Relaxed structures: HgO

In HgO, one Hg atom in 16 was replaced by Se or Sn. All runs used one cell of 32 atoms, in which the atoms and the lattice relaxed.

Se substituting for Hg in HgO (Pnma), 1 in 16, relaxed in r2SCAN+rVV10:
32
Lattice="-6.7097 5.3462 0.177 6.7435 5.3867 -0.0784 0.1584 5.2987 -7.0497" pbc="T T T"
O -0.706 14.717 -6.784
O -0.777 9.177 -6.676
Hg -0.6 6.491 -6.125
Hg 2.746 6.707 -6.118
Hg 2.638 11.883 -6.148
Hg -0.694 12.051 -6.058
O 2.461 9.485 -5.679
O -4.051 8.976 -5.421
O -2.307 6.005 -4.942
O -2.296 11.864 -4.802
Se 4.352 9.559 -4.525
Hg 0.888 9.421 -4.414
Hg -5.747 9.33 -4.303
Hg -2.4 9.251 -4.285
O 1.017 6.756 -3.791
O 1.013 12.144 -3.695
O -0.805 4.269 -3.466
O -0.741 9.42 -3.153
Hg 2.704 6.768 -2.652
Hg -4.03 6.677 -2.49
Hg -0.624 6.726 -2.542
Hg -0.653 12.088 -2.515
O 2.381 4.101 -2.056
O 2.468 9.45 -1.999
O 4.402 6.743 -1.502
O -2.315 6.717 -1.378
Hg 4.107 4.048 -0.962
Hg 0.798 9.409 -0.877
Hg -2.606 3.998 -0.77
Hg 0.74 4.002 -0.828
O 0.94 1.454 -0.233
O 0.772 6.809 -0.249

Se substituting for Hg in HgO (Pnma), 1 in 16, relaxed in rVV10:
32
Lattice="-6.8462 5.4236 0.1212 6.8713 5.452 -0.0255 0.0959 5.3729 -7.244" pbc="T T T"
O -0.788 14.934 -6.981
O -0.86 9.282 -6.869
Hg -0.669 6.614 -6.302
Hg 2.745 6.805 -6.277
Hg 2.622 12.082 -6.269
Hg -0.772 12.228 -6.246
O 2.445 9.637 -5.82
O -4.171 9.115 -5.623
O -2.402 6.116 -5.042
O -2.412 12.105 -4.958
Se 4.382 9.683 -4.645
Hg -5.916 9.457 -4.457
Hg 0.845 9.549 -4.53
Hg -2.499 9.394 -4.439
O 0.996 6.787 -3.893
O 1.002 12.319 -3.783
O -0.923 4.262 -3.566
O -0.82 9.529 -3.251
Hg 2.713 6.841 -2.707
Hg -4.145 6.777 -2.574
Hg -0.679 6.797 -2.62
Hg -0.71 12.254 -2.596
O 2.444 4.15 -2.104
O 2.533 9.559 -2.061
O 4.443 6.827 -1.513
O -2.396 6.805 -1.422
Hg 4.204 4.11 -0.971
Hg 0.821 9.533 -0.907
Hg -2.65 4.041 -0.82
Hg 0.773 4.056 -0.836
O 0.99 1.45 -0.252
O 0.79 6.87 -0.262

Sn substituting for Hg in HgO (Pnma), 1 in 16, relaxed in r2SCAN+rVV10:
32
Lattice="-6.752 5.3883 -0.1218 6.752 5.3883 0.1218 -0.1366 5.3883 -6.9961" pbc="T T T"
O -1.159 9.429 -6.744
O 5.19 9.429 -6.264
Hg -0.927 6.633 -6.038
Hg 2.437 6.848 -5.95
Hg 2.437 12.011 -5.95
Hg -0.927 12.226 -6.038
O -4.212 9.429 -5.751
O 2.329 9.429 -5.502
O -2.616 6.258 -4.886
O 4.136 7.213 -4.764
Hg -5.922 9.429 -4.64
Hg -2.631 9.429 -4.503
Sn 4.138 9.429 -4.512
Hg 0.685 9.429 -4.293
O 0.858 6.752 -3.665
O 0.858 12.107 -3.665
O -0.917 4.041 -3.514
O -1.075 9.429 -3.232
O 3.095 9.429 -2.779
Hg -4.237 6.719 -2.57
Hg -0.839 6.774 -2.524
Hg 5.913 6.697 -2.403
Hg 2.515 6.752 -2.448
O 2.359 4.041 -2.11
O -2.54 6.787 -1.388
O 4.212 6.684 -1.266
Hg -2.458 4.041 -1.223
Hg 0.888 9.429 -0.972
Hg 0.702 4.041 -0.886
Hg 3.968 4.041 -0.808
O 0.905 1.453 -0.142
O 0.905 6.629 -0.142

Sn substituting for Hg in HgO (Pnma), 1 in 16, relaxed in rVV10:
32
Lattice="-6.8769 5.4855 -0.1275 6.8769 5.4855 0.1275 -0.142 5.4855 -7.167" pbc="T T T"
O -1.187 9.6 -6.908
O 5.31 9.6 -6.387
Hg -0.962 6.769 -6.202
Hg -0.962 12.431 -6.202
Hg 2.467 6.961 -6.103
Hg 2.467 12.239 -6.103
O -4.309 9.6 -5.878
O 2.37 9.6 -5.639
O -2.679 6.39 -5.008
O 4.198 7.323 -4.88
Hg -6.047 9.6 -4.725
Hg -2.685 9.6 -4.611
Sn 4.206 9.6 -4.608
Hg 0.701 9.6 -4.388
O 0.884 6.875 -3.772
O 0.884 12.324 -3.772
O -0.953 4.114 -3.569
O -1.1 9.6 -3.307
O 3.128 9.6 -2.838
Hg -4.304 6.857 -2.651
Hg -0.848 6.894 -2.607
Hg -0.848 12.305 -2.607
Hg 2.573 6.857 -2.524
O 2.422 4.114 -2.134
O -2.577 6.91 -1.432
Hg -2.515 4.114 -1.25
O 4.3 6.804 -1.304
Hg 0.905 9.6 -0.974
Hg 0.729 4.114 -0.885
Hg 4.08 4.114 -0.814
O 0.916 1.438 -0.169
O 0.916 6.79 -0.169
